Relaxed structures: SnGe2SiO8

Biaxial strain was applied to SnGe2SiO8 in the (001) plane. Positive strain is tensile. Indices refer to the conventional cell of the ordered crystal (P-1). The atoms and the rest of the lattice relaxed, so that the only stress is the imposed one.

SnGe2SiO8 (P-1), -1% biaxial strain in the (001) plane, relaxed in PBEsol:
{"group": "P-1", "cell": {"a": 4.43, "b": 5.249, "c": 5.324, "alpha": 67.45, "beta": 89.11, "gamma": 89.16}, "sites": [["Ge", "1c", 0, 0.5, 0], ["Ge", "1d", 0.5, 0, 0], ["O", "2i", 0.1916, 0.1603, 0.1285], ["O", "2i", 0.2148, 0.6311, 0.6649], ["O", "2i", 0.2987, 0.6461, 0.1705], ["O", "2i", 0.3372, 0.1666, 0.6424], ["Si", "1h", 0.5, 0.5, 0.5], ["Sn", "1b", 0, 0, 0.5]]}

SnGe2SiO8 (P-1), +1% biaxial strain in the (001) plane, relaxed in PBEsol:
{"group": "P-1", "cell": {"a": 4.519, "b": 5.286, "c": 5.355, "alpha": 66.55, "beta": 89.16, "gamma": 89.36}, "sites": [["Ge", "1b", 0, 0, 0.5], ["Ge", "1d", 0.5, 0, 0], ["O", "2i", 0.1912, 0.1269, 0.1617], ["O", "2i", 0.2113, 0.6638, 0.632], ["O", "2i", 0.3029, 0.1702, 0.6463], ["O", "2i", 0.3376, 0.6406, 0.1685], ["Si", "1h", 0.5, 0.5, 0.5], ["Sn", "1c", 0, 0.5, 0]]}

SnGe2SiO8 (P-1), +2% biaxial strain in the (001) plane, relaxed in PBEsol:
{"group": "P-1", "cell": {"a": 4.564, "b": 5.271, "c": 5.408, "alpha": 66.09, "beta": 89.16, "gamma": 89.47}, "sites": [["Ge", "1b", 0, 0, 0.5], ["Ge", "1d", 0.5, 0, 0], ["O", "2i", 0.1906, 0.126, 0.1623], ["O", "2i", 0.2092, 0.6633, 0.6324], ["O", "2i", 0.3054, 0.1699, 0.6464], ["O", "2i", 0.3382, 0.6396, 0.1693], ["Si", "1h", 0.5, 0.5, 0.5], ["Sn", "1c", 0, 0.5, 0]]}

SnGe2SiO8 (P-1), +2% biaxial strain in the (001) plane, other dimensions held, relaxed in PBEsol:
{"group": "P-1", "cell": {"a": 4.564, "b": 5.32, "c": 5.408, "alpha": 66.6, "beta": 89.16, "gamma": 89.23}, "sites": [["Ge", "1b", 0, 0, 0.5], ["Ge", "1d", 0.5, 0, 0], ["O", "2i", 0.1909, 0.1274, 0.1623], ["O", "2i", 0.2102, 0.6641, 0.6329], ["O", "2i", 0.3043, 0.1709, 0.6465], ["O", "2i", 0.3376, 0.6411, 0.1693], ["Si", "1h", 0.5, 0.5, 0.5], ["Sn", "1c", 0, 0.5, 0]]}
